Relaxed structures: Mo3S5Te

In a sheet of Mo3S5Te, one S atom in 15 (site 3 of 5) was replaced by P, Se or I. All runs used one cell of 27 atoms, in which the atoms and the in-plane lattice relaxed.

A sheet of Mo3S5Te, relaxed in r2SCAN:
27
Lattice="7.3083 6.3719 0 -9.158 3.1849 0 0 0 16.5707" pbc="T T F"
S -4.262 2.48 6.54
S -7.334 3.538 6.523
S 1.207 3.539 6.523
S -4.878 5.666 6.54
S 3.663 5.666 6.54
S 0.591 6.724 6.523
S -1.226 1.415 6.637
S -1.842 4.601 6.637
S -2.459 7.786 6.637
Mo -6.103 2.124 8.052
Mo -9.114 3.193 8.118
Mo -0.573 3.194 8.118
Mo -3.715 4.238 8.112
Mo 4.827 4.239 8.112
Mo -6.72 5.309 8.052
Mo 1.822 5.31 8.052
Mo -1.189 6.38 8.118
Mo 4.21 7.425 8.112
S -4.332 2.466 9.622
S -7.27 3.55 9.605
S 1.271 3.551 9.605
S -4.949 5.652 9.622
S 3.592 5.653 9.622
S 0.655 6.737 9.605
Te -1.23 1.414 10.056
Te -1.846 4.6 10.056
Te -2.463 7.786 10.056

A sheet of Mo3S5Te, relaxed in r2SCAN+D3(BJ):
27
Lattice="7.2767 6.3456 0 -9.1188 3.1723 0 0 0 16.5707" pbc="T T F"
S -4.243 2.47 6.538
S -7.303 3.524 6.521
S 1.201 3.524 6.521
S -4.857 5.643 6.538
S 3.648 5.643 6.538
S 0.587 6.697 6.521
S -1.221 1.41 6.633
S -1.835 4.582 6.633
S -2.449 7.755 6.633
Mo -6.077 2.115 8.052
Mo -9.077 3.18 8.117
Mo -0.572 3.181 8.117
Mo -3.697 4.222 8.113
Mo 4.807 4.222 8.113
Mo -6.691 5.288 8.052
Mo 1.813 5.288 8.052
Mo -1.186 6.353 8.117
Mo 4.193 7.395 8.113
S -4.314 2.457 9.625
S -7.24 3.536 9.608
S 1.265 3.536 9.608
S -4.928 5.629 9.625
S 3.577 5.63 9.625
S 0.651 6.709 9.608
Te -1.224 1.409 10.058
Te -1.838 4.581 10.058
Te -2.452 7.754 10.058

P substituting for S (site 3 of 5) in a sheet of Mo3S5Te, 1 in 15, spin-polarized, relaxed in r2SCAN:
27
Lattice="7.3421 6.3979 0 -9.199 3.1964 0 0 0 16.5707" pbc="T T F"
S -4.285 2.479 6.54
S -7.37 3.542 6.526
S 1.207 3.56 6.526
S 3.672 5.697 6.54
S 0.594 6.751 6.52
S -1.836 4.621 6.644
P -4.904 5.687 6.59
S -2.455 7.82 6.644
S -1.231 1.421 6.653
Mo 1.825 5.337 8.046
Mo 1.209 8.522 8.046
Mo 2.434 2.13 8.051
Mo -9.148 3.201 8.12
Mo -0.57 3.213 8.12
Mo -3.723 4.247 8.104
Mo 4.854 4.267 8.104
Mo -1.185 6.406 8.113
Mo 4.221 7.453 8.113
S -4.361 2.469 9.614
S -7.299 3.549 9.601
S 1.276 3.58 9.601
S -4.971 5.674 9.61
S 3.598 5.679 9.614
S 0.658 6.763 9.597
Te -1.239 1.419 10.049
Te -1.846 4.623 10.054
Te -2.463 7.814 10.054

P substituting for S (site 3 of 5) in a sheet of Mo3S5Te, 1 in 15, spin-polarized, relaxed in PBEsol:
27
Lattice="7.2274 6.3046 0 -9.0578 3.1527 0 0 0 16.5707" pbc="T T F"
S -4.218 2.446 6.539
S -7.257 3.492 6.522
S 1.187 3.509 6.522
S 3.617 5.614 6.539
S 0.582 6.654 6.518
S -1.213 1.401 6.635
S -1.809 4.557 6.628
P -4.824 5.607 6.578
S -2.419 7.707 6.628
Mo 2.392 2.098 8.054
Mo -9.014 3.157 8.112
Mo -0.567 3.165 8.112
Mo -3.659 4.186 8.107
Mo 4.784 4.208 8.107
Mo 1.795 5.259 8.051
Mo -1.175 6.314 8.109
Mo 4.159 7.346 8.113
Mo 1.187 8.4 8.051
S -4.289 2.435 9.626
S -7.193 3.501 9.61
S 1.25 3.525 9.61
S -4.892 5.594 9.615
S 3.546 5.597 9.626
S 0.641 6.665 9.608
Te -1.22 1.399 10.053
Te -1.817 4.556 10.06
Te -2.427 7.705 10.06

P substituting for S (site 3 of 5) in a sheet of Mo3S5Te, 1 in 15, spin-polarized, relaxed in r2SCAN+D3(BJ):
27
Lattice="7.3092 6.3708 0 -9.1584 3.1835 0 0 0 16.5707" pbc="T T F"
S -4.265 2.469 6.538
S -7.338 3.527 6.523
S 1.201 3.546 6.523
S 3.657 5.673 6.538
S 0.59 6.722 6.517
S -1.225 1.415 6.647
S -1.828 4.602 6.64
P -4.881 5.664 6.589
S -2.445 7.787 6.64
Mo 1.817 5.315 8.046
Mo 1.203 8.486 8.046
Mo 2.423 2.121 8.051
Mo -9.11 3.188 8.119
Mo -0.57 3.199 8.119
Mo -3.705 4.229 8.105
Mo 4.833 4.249 8.105
Mo -1.182 6.379 8.113
Mo 4.203 7.422 8.113
S -4.341 2.458 9.618
S -7.267 3.535 9.604
S 1.269 3.564 9.604
S -4.949 5.65 9.613
S 3.582 5.655 9.618
S 0.654 6.735 9.601
Te -1.233 1.413 10.051
Te -1.838 4.604 10.057
Te -2.453 7.782 10.057

Se substituting for S (site 3 of 5) in a sheet of Mo3S5Te, 1 in 15, relaxed in r2SCAN:
27
Lattice="7.3233 6.385 0 -9.1768 3.1915 0 0 0 16.5707" pbc="T T F"
Se -4.885 5.678 6.376
S -4.27 2.47 6.548
S -7.359 3.535 6.532
S 1.196 3.552 6.532
S 3.666 5.692 6.548
S 0.592 6.738 6.534
S -1.832 4.607 6.647
S -2.452 7.811 6.647
S -1.228 1.418 6.656
Mo 2.423 2.125 8.047
Mo -6.116 2.126 8.061
Mo -9.132 3.199 8.132
Mo -0.573 3.202 8.132
Mo -3.709 4.23 8.108
Mo 4.843 4.269 8.108
Mo 1.824 5.322 8.061
Mo -1.191 6.393 8.127
Mo 4.217 7.44 8.125
S -4.342 2.472 9.629
S -7.283 3.559 9.611
S 1.276 3.557 9.611
S -4.957 5.664 9.582
S 3.599 5.663 9.629
S 0.656 6.75 9.612
Te -1.233 1.417 10.069
Te -1.853 4.61 10.063
Te -2.471 7.8 10.063

Se substituting for S (site 3 of 5) in a sheet of Mo3S5Te, 1 in 15, relaxed in PBEsol:
27
Lattice="7.2124 6.2942 0 -9.0401 3.1486 0 0 0 16.5707" pbc="T T F"
Se -4.812 5.6 6.373
S -4.206 2.437 6.546
S -7.249 3.487 6.529
S 1.178 3.502 6.529
S 3.611 5.611 6.546
S 0.581 6.644 6.531
S -1.21 1.399 6.641
S -1.806 4.543 6.633
S -2.418 7.701 6.633
Mo 2.387 2.095 8.052
Mo -9 3.156 8.125
Mo -0.57 3.156 8.125
Mo -3.651 4.174 8.11
Mo 4.773 4.207 8.11
Mo 1.795 5.247 8.064
Mo -1.178 6.303 8.12
Mo 4.157 7.336 8.125
Mo 1.186 8.392 8.064
S -4.274 2.44 9.638
S -7.179 3.51 9.62
S 1.252 3.506 9.62
S -4.88 5.587 9.595
S 3.548 5.584 9.638
S 0.64 6.655 9.621
Te -1.213 1.398 10.071
Te -1.825 4.546 10.065
Te -2.434 7.692 10.065

Se substituting for S (site 3 of 5) in a sheet of Mo3S5Te, 1 in 15, relaxed in r2SCAN+D3(BJ):
27
Lattice="7.2913 6.3584 0 -9.1372 3.1787 0 0 0 16.5707" pbc="T T F"
Se -4.864 5.655 6.374
S -4.251 2.46 6.547
S -7.328 3.52 6.53
S 1.191 3.537 6.53
S 3.65 5.669 6.547
S 0.589 6.71 6.532
S -1.824 4.588 6.643
S -2.442 7.779 6.643
S -1.223 1.412 6.652
Mo 2.413 2.116 8.047
Mo -6.09 2.118 8.061
Mo -9.094 3.186 8.131
Mo -0.572 3.188 8.131
Mo -3.692 4.213 8.109
Mo 4.823 4.251 8.109
Mo 1.816 5.3 8.061
Mo -1.187 6.367 8.126
Mo 4.2 7.409 8.126
S -4.324 2.462 9.632
S -7.252 3.545 9.614
S 1.271 3.543 9.614
S -4.935 5.641 9.586
S 3.583 5.64 9.632
S 0.652 6.722 9.615
Te -1.227 1.412 10.071
Te -1.845 4.591 10.065
Te -2.46 7.768 10.065

I substituting for S (site 3 of 5) in a sheet of Mo3S5Te, 1 in 15, spin-polarized, relaxed in r2SCAN:
27
Lattice="7.3449 6.4187 0 -9.2094 3.2147 0 0 0 16.5707" pbc="T T F"
I -4.917 5.711 5.968
S -4.291 2.448 6.555
S -7.41 3.533 6.55
S 1.167 3.587 6.55
S 3.656 5.758 6.555
S 0.592 6.777 6.559
S -1.236 1.426 6.695
S -1.82 4.617 6.691
S -2.452 7.881 6.691
Mo 2.412 2.132 8.01
Mo -6.134 2.143 8.079
Mo -3.705 4.175 8.122
Mo 4.844 4.374 8.122
Mo 1.831 5.353 8.079
Mo -1.188 6.433 8.148
Mo 4.212 7.478 8.149
Mo -9.163 3.23 8.162
Mo -0.572 3.214 8.162
S -4.948 5.705 9.491
S -7.297 3.611 9.616
S 1.3 3.557 9.616
S 0.656 6.79 9.629
S -4.356 2.479 9.662
S 3.607 5.704 9.662
Te -1.24 1.426 10.098
Te -1.858 4.639 10.086
Te -2.479 7.847 10.086

I substituting for S (site 3 of 5) in a sheet of Mo3S5Te, 1 in 15, spin-polarized, relaxed in PBEsol:
27
Lattice="7.2205 6.3128 0 -9.0545 3.1628 0 0 0 16.5707" pbc="T T F"
I -4.832 5.618 6.004
S -7.282 3.475 6.544
S 1.15 3.53 6.544
S -4.213 2.416 6.551
S 3.601 5.658 6.551
S 0.58 6.666 6.556
S -1.211 1.404 6.672
S -1.793 4.542 6.66
S -2.414 7.751 6.66
Mo 2.37 2.097 8.024
Mo -6.029 2.111 8.082
Mo -3.641 4.129 8.119
Mo 4.772 4.282 8.119
Mo 1.803 5.263 8.082
Mo -1.191 6.323 8.134
Mo 4.154 7.358 8.147
Mo -9.012 3.175 8.152
Mo -0.567 3.164 8.152
S -4.871 5.611 9.527
S -7.181 3.547 9.63
S 1.27 3.501 9.63
S 0.632 6.676 9.632
S -4.274 2.447 9.668
S 3.557 5.606 9.668
Te -1.216 1.403 10.105
Te -1.833 4.559 10.09
Te -2.445 7.721 10.09

I substituting for S (site 3 of 5) in a sheet of Mo3S5Te, 1 in 15, spin-polarized, relaxed in r2SCAN+D3(BJ):
27
Lattice="7.3105 6.3895 0 -9.1666 3.2004 0 0 0 16.5707" pbc="T T F"
I -4.892 5.686 5.965
S -7.376 3.517 6.548
S 1.161 3.571 6.548
S -4.27 2.438 6.552
S 3.64 5.731 6.552
S 0.588 6.747 6.557
S -1.23 1.42 6.689
S -1.813 4.597 6.685
S -2.441 7.846 6.685
Mo 2.402 2.123 8.012
Mo -6.106 2.134 8.079
Mo -3.688 4.16 8.121
Mo 4.822 4.351 8.121
Mo 1.823 5.329 8.079
Mo -1.187 6.403 8.147
Mo 4.195 7.445 8.149
Mo -9.122 3.216 8.161
Mo -0.571 3.199 8.161
S -4.926 5.679 9.499
S 1.294 3.541 9.619
S -7.263 3.595 9.619
S 0.652 6.759 9.631
S -4.335 2.47 9.665
S 3.591 5.677 9.665
Te -1.234 1.419 10.102
Te -1.85 4.618 10.089
Te -2.468 7.812 10.089
